Sr3SiO (Pm-3m)

Sr3SiO was modelled from Ca3GeO (Pm-3m) by replacing Ge by Si, then replacing Ca by Sr.

r2SCAN: meta-GGA DFT (VASP), gave the structure
HSE06: hybrid DFT (VASP), at the r2SCAN geometry
PBEsol: plane-wave DFT (VASP), relaxed for itself
MACE-MPA-0: machine-learned potential, relaxed for itself

Computing times, on virtual CPUs of a shared Intel Xeon server
Method | k-points | One run
r2SCAN (VASP) | 8×8×8 | not given
r2SCAN (GPAW) | 8×8×8 | 6.9 min on 8 CPUs
PBEsol (VASP) | 8×8×8 | not given
TASK (GPAW) | 8×8×8 | 4 min on 2 CPUs
SCAN (VASP) | 8×8×8 | not given
HSE06 (VASP) | 8×8×8 | not given
HSEsol (VASP) | 5×5×5 | not given
MACE-MPA-0 | n/a | under 1 s on 1 CPU
One run is the wall time to compute the 5-atom cell from scratch, at fixed geometry with those k-points, plus any analysis of its bands, orbitals and charges, which differs between methods. HSE06 (VASP) takes its exact exchange from every second k-point along each axis.

A machine-learned potential finds that this structure, once disturbed, distorts and gains at least 21 meV per atom.

{"space_group": "Pm-3m (No. 221)", "abc_angstrom": [5.042, 5.042, 5.042], "angles": [90, 90, 90], "sites": [["O", "1b", 0.5, 0.5, 0.5], ["Sr", "3c", 0, 0.5, 0.5], ["Si", "1a", 0, 0, 0]]}

Sr has 2 O at 2.52 and 4 Si at 3.57 Å.

Property | r2SCAN | HSE06 | PBEsol | MACE-MPA-0
Band gap (eV) | 0.07 | 0.31 | 0.00 | n/a
Formation energy (eV/atom) | −1.487 | n/a | −1.374 | −1.353
Volume per atom (Å³) | 25.64 | n/a | 24.93 | 25.71
Bulk modulus (GPa) | n/a | n/a | 53 | 45
Shear modulus (GPa) | n/a | n/a | 41 | 36
Debye temperature from elasticity (K) | n/a | n/a | 357 | 333

The r2SCAN gap is so narrow that the bands may be crossed or inverted. TASK in the program GPAW disagrees on the band gap, giving 0.66 eV.

A sample of this composition has been made, with a cell that fits Pnma (Ohashi et al., 2020).

At 0 K, PBEsol finds no imaginary vibration at the zone centre, though MACE-MPA-0 finds it unstable, with imaginary vibration in a supercell of 40 atoms (down to 59i cm⁻¹).